Crystal record: AuNiVF6 (P42nm)

The starting structure is that of LiMnVF6 (P42nm), with Mn replaced by Ni, and Li replaced by Au.

VASP relaxed the atoms and the lattice in PBE+U, with PBE PAW potentials (F, V_pv, Ni_pv, Au), a 520 eV cutoff, Gaussian smearing of 0.05 eV, U = 3.25 eV on V d, U = 6.2 eV on Ni d and 5×5×3 k-points along the computed cell's own vectors. r2SCAN was run once at that geometry, with no U, from the same starting spins. The spins are collinear and spin–orbit coupling is left out, so no moment has an orbital part. An atom's moment is the part within a sphere round it, so the atoms' moments needn't add up to the cell's. In a test, such moments on V to Ni lay typically 0.2 to 0.4 μB from measured ordered moments. In a test, a search of spin orders like the one below ended with antiparallel spins for three in four known antiferromagnets, and with parallel ones for seven in eight ferromagnets.

Computing times, on virtual CPUs of a shared Intel Xeon server
Method | k-points | Work | Runs | Total CPU time
PBE+U (VASP) | 5×5×3 | 1 cell of 18 atoms, relaxed | 5 | 1.7 h
r2SCAN (VASP) | 5×5×3 | 1 cell of 18 atoms, fixed geometry | 1 | 73 min
A total includes any relaxation, mostly from another method's geometry, and further runs for band edges, spin states, other properties or references, whose cells and meshes can differ.

The PBE+U formation energy is against the pure elements, each relaxed by the same method but with no U on V or Ni. It includes the fitted corrections of Wang et al. (2021) that the Materials Project uses: −0.462 eV for each F, −1.700 eV for each V and −2.541 eV for each Ni. In a test on known compounds, such values lay typically 0.05 eV per atom from measured enthalpies, and over 0.18 in one case of ten. It doesn't show whether the crystal is stable against other compounds.

Property | Method and value
Net spin moment of the 18-atom cell | PBE+U gives 8.00 μB, r2SCAN gives 7.99 μB
Formation energy | PBE+U gives −2.231 eV/atom
Volume | PBE+U gives 13.84 Å³ per atom

In PBE+U the state given has parallel spins, and a gap at the computed k-points. Its spins started with sizes of 3 μB on V and 3 μB on Ni. The crystal was first relaxed from a start with parallel spins, and two other patterns of signs were then tried at that geometry. The first state is the one given. The nearest other had antiparallel spins that cancel, and lay 7 meV per atom of Ni or V above it. So small a difference leaves the true order open. The relaxation kept the symmetry of the atoms and their starting spins. Any distortions of under 0.02 Å were then averaged out.

The crystal is tetragonal, P42nm (No. 102), with a = 5.034 Å, c = 9.828 Å. These and the sites are of the conventional cell, and the computed one has 18 atoms.

Element | Site | Position | Spin moment in PBE+U (μB) | Spin moment in r2SCAN (μB)
F | 4c | 0.2798, 0.2798, 0.0344 | 0.02 | 0.04
F | 4c | 0.3278, 0.3278, 0.3290 | 0.01 | 0.02
F | 4c | 0.2291, 0.7709, 0.1338 | 0.02 | 0.02
V | 2a | 0, 0, 0.6654 | 1.93 | 1.90
Ni | 2a | 0, 0, 0.0046 | 1.86 | 1.78
Au | 2a | 0, 0, 0.3318 | 0.00 | −0.01